Tetragonal FeSn2 from first principles

This crystal was built from FeSi2 (P4/mmm) by replacing Si by Sn.

VASP relaxed the cell in PBE, with PBE PAW potentials (Fe, Sn_d), a 500 eV cutoff, Gaussian smearing of 0.1 eV. That geometry also served for r2SCAN (GPAW). A copy was also relaxed with the machine-learned potential MACE-MPA-0 and RPBE (GPAW).

Computing times, on virtual CPUs of a shared server
Method | k-points | One run
PBE (VASP) | 12×12×7 | not given
RPBE (GPAW) | 12×12×7 | 91 s on 4 CPUs
r2SCAN (GPAW) | 12×12×7 | 3.3 min on 4 CPUs
MACE-MPA-0 | n/a | under 1 s on 1 CPU
One run is the wall time to compute the 3-atom cell from scratch, at fixed geometry with those k-points, plus any analysis of its bands, orbitals and charges, which differs between methods.

The density of states is a broadened average over interpolated bands, and can be 20% or more from the value at the Fermi level itself. The Fermi velocity is from interpolated bands, which at times puts it 10 to 20% too low. Bulk FeSn2 was computed with parallel spins. At its relaxed geometry under PBE, the lower of two antiparallel starts ends within 15 meV per magnetic atom, so the true order is left open.

The crystal is tetragonal (P4/mmm). Its primitive cell in POSCAR format:
FeSn2
1.0
3.1868 0 0
0 0 -3.1868
0 6.107 0
Sn Fe
2 1
Direct
0.5 0.5 0.7412
0.5 0.5 0.2588
0 0 0

Property | PBE | MACE-MPA-0 | r2SCAN | RPBE
Formation energy (eV/atom) | 0.117 | 0.113 | n/a | 0.155
Spin moment per atom (μB) | 0.56 | n/a | 0.69 | 0.60
Volume per atom (Å³) | 20.67 | 20.47 | n/a | 21.34
Bulk modulus (GPa) | n/a | 52 | n/a | n/a
Density of states at E_F (states/eV per atom) | 0.66 | n/a | 0.24 | 0.57
Highest phonon at Γ (cm⁻¹) | 180 | 175 | n/a | n/a
Mean Fermi velocity (10⁵ m/s) | 2.9 | n/a | 8.1 | 3.4

It has no band gap in PBE, and the states at the Fermi level are mainly Fe d.

A sample of this composition has been made, with a cell that fits I4/mcm (quoted by Yu et al., 2020).

At 0 K, PBE finds no imaginary vibration at the zone centre. In PBE it is unstable against its elements.